Crystal record: BiSbCr2O6 (R3)

BiSbCr2O6 was built from BiCrO3 (R32; itself made from Cr2O3 by substitution) by replacing 50% of the Bi by Sb in an ordered pattern.

PBE: plane-wave DFT (VASP), gave the structure
MACE-MPA-0: machine-learned potential, relaxed for itself

Computing times, on virtual CPUs of a shared server
Method | k-points | One run
PBE (VASP) | 5×5×5 | 5 min on 1 CPU
MACE-MPA-0 | n/a | under 1 s on 1 CPU
One run is the wall time to compute the 10-atom cell from scratch, at fixed geometry with those k-points, plus any analysis of its bands, orbitals and charges, which differs between methods.

Spin-orbit coupling is left out of the properties listed below, though the crystal holds Bi. Bulk BiSbCr2O6 was computed with parallel spins. At its relaxed geometry under PBE, one antiparallel start ends about 30 meV per magnetic atom higher, and no other order was tried.

Property | PBE | MACE-MPA-0
Band gap (eV) | 0.26 | n/a
Formation energy (eV/atom) | −1.413 | n/a
Spin moment per atom (μB) | 0.60 | n/a
Volume per atom (Å³) | 12.84 | 13.10
Bulk modulus (GPa) | n/a | 141

The PBE gap is so narrow that the bands may be crossed or inverted.

At 0 K, MACE-MPA-0 finds it unstable, with imaginary vibration in a supercell of 80 atoms (down to 161i cm⁻¹).

The crystal is trigonal (R3). Its primitive cell in POSCAR format:
BiSbCr2O6
1.0
2.7804 1.6053 4.7937
-2.7804 1.6053 4.7937
0 -3.2105 4.7937
O Cr Sb Bi
6 2 1 1
Direct
0.349 0.9972 0.6585
0.9972 0.6585 0.349
0.6585 0.349 0.9972
0.2491 0.4767 0.7738
0.7738 0.2491 0.4767
0.4767 0.7738 0.2491
0.4003 0.4003 0.4003
0.6014 0.6014 0.6014
0.1042 0.1042 0.1042
0.8898 0.8898 0.8898

Cr has 6 O at 2.04 to 2.07 Å; Bi has 6 O at 2.31 to 2.50 Å; Sb has 6 O at 2.19 to 2.42 Å.